Orthorhombic Co4Ta2Si3Ge from first principles

This crystal was derived from Co2ZrSi2 (I4/mmm) by replacing Zr by V, then replacing 25% of the Si by Ge in an ordered pattern, then replacing V by Ta.

Structure relaxed by r2SCAN in our DFT code. Relaxed separately: the hybrid HSE06 (our DFT code) and PBEsol (our DFT code).

Computing times, on virtual CPUs of a shared AMD EPYC server
Method | k-points | One run
r2SCAN (our DFT code) | 7×7×7 | 2 min on 1 CPU
r2SCAN (VASP) | 7×7×7 | not given
PBEsol (our DFT code) | 7×7×7 | 89 s on 1 CPU
r2SCAN+rVV10 (our DFT code) | 7×7×7 | 72 s on 1 CPU
OFR2 (VASP) | 7×7×7 | not given
HSE06 (our DFT code) | 7×7×7 | 1.8 min on 8 CPUs
One run is the wall time to compute the 10-atom cell from scratch, at fixed geometry with those k-points, plus any analysis of its bands, orbitals and charges, which differs between methods.

The properties listed below are for a state with no moment on Co. HSE06 tends to make a metal's bands too wide and its moments too large, so a GGA is often nearer to measurement. The density of states is a broadened average over interpolated bands, and can be 20% or more from the value at the Fermi level itself.

Formation energy (eV/atom): r2SCAN gives −0.317, HSE06 gives −0.240, PBEsol gives −0.464
Volume per atom (Å³): r2SCAN gives 12.73, HSE06 gives 12.59, PBEsol gives 12.66
Density of states at E_F (states/eV per atom): r2SCAN gives 0.44, HSE06 gives 0.32, PBEsol gives 0.50

It has no band gap in r2SCAN, and the states at the Fermi level are mainly Co d and Ta d. It has none in HSE06 either.

At 0 K, the machine-learned potential PET-OMat-S finds no imaginary vibration in a supercell of 80 atoms.

The crystal is orthorhombic (Amm2). Its primitive cell in JSON:
{"lattice_angstrom": [[3.611, 3.611, 0.0], [3.6122, -3.6122, 0.0], [-1.8055, -1.8055, -4.8782]], "species": ["Ge", "Si", "Si", "Si", "Co", "Co", "Co", "Co", "Ta", "Ta"], "fractional": [[0.6154, 0.0, 0.2308], [0.1196, 0.5, 0.2392], [0.8836, 0.5, 0.7673], [0.377, 0.0, 0.7541], [0.5021, 0.2536, 0.5067], [0.0046, 0.7464, 0.5067], [0.0046, 0.2536, 0.5067], [0.5021, 0.7464, 0.5067], [0.9968, 0.0, 0.9935], [0.4942, 0.5, 0.9884]]}